Tetragonal Ca4In2Ga2P3N from first principles

This crystal was modelled from Ca2InGaN2 (P4mm) by replacing 75% of the N by P in an ordered pattern.

Method
The geometry is from r2SCAN (VASP, 520 eV cutoff) under symmetry constraints. Single-point runs followed with the hybrid HSE06 (VASP). Values from PBEsol (VASP) and the machine-learned potential MACE-MPA-0 follow a separate relaxation.

Computing times, on virtual CPUs of a shared AMD EPYC server
Method | k-points | One run
r2SCAN (VASP) | 6×6×6 | 3.3 min on 8 CPUs
PBEsol (VASP) | 6×6×6 | 2.8 min on 4 CPUs
MGGAC (VASP) | 6×6×6 | 3.5 min on 6 CPUs
HSE06 (VASP) | 6×6×6 | 57 min on 16 CPUs
MACE-MPA-0 | n/a | under 1 s on 1 CPU
One run is the wall time to compute the 12-atom cell from scratch, at fixed geometry with those k-points, plus any analysis of its bands, orbitals and charges, which differs between methods. HSE06 (VASP) takes its exact exchange from every second k-point along each axis.

In a related crystal, the density of states within 0.4 eV of E_F still moved on a denser k-mesh. The formation energy's elemental references include orthorhombic P. HSE06 tends to make a metal's bands too wide and its moments too large, so a GGA is often nearer to measurement. The density of states is a broadened average over interpolated bands, and can be 20% or more from the value at the Fermi level itself.

Properties
Formation energy (eV/atom): r2SCAN gives −0.788, PBEsol gives −0.679, MACE-MPA-0 gives −0.654
Volume per atom (Å³): r2SCAN gives 23.02, PBEsol gives 22.17, MACE-MPA-0 gives 22.87
Density of states within 0.4 eV of E_F (states/eV per atom): r2SCAN gives 0.23, HSE06 gives 0.18, PBEsol gives 0.27

It has no band gap in r2SCAN. It has none in HSE06 either.

Stability
At 0 K, MACE-MPA-0 finds it unstable, with imaginary vibration at the zone centre (down to 125i cm⁻¹). Its r2SCAN energy of mixing from Ca2InGaN2 and Ca2InGaP2 in the P4mm structure is +49 meV/atom.

Structure
data_Ca4In2Ga2P3N
_symmetry_space_group_name_H-M 'I4mm'
_symmetry_Int_Tables_number 107
_cell_length_a 5.665
_cell_length_b 5.665
_cell_length_c 17.215
_cell_angle_alpha 90
_cell_angle_beta 90
_cell_angle_gamma 90
loop_
_atom_site_label
_atom_site_fract_x
_atom_site_fract_y
_atom_site_fract_z
P1 0 0.5 0.1546
P2 0 0 0.487
N1 0 0 0.9832
Ca1 0 0.5 0.4895
Ca2 0 0 0.1257
Ca3 0 0 0.6542
Ga1 0 0 0.3557
Ga2 0 0 0.8767
In1 0 0.5 0.2967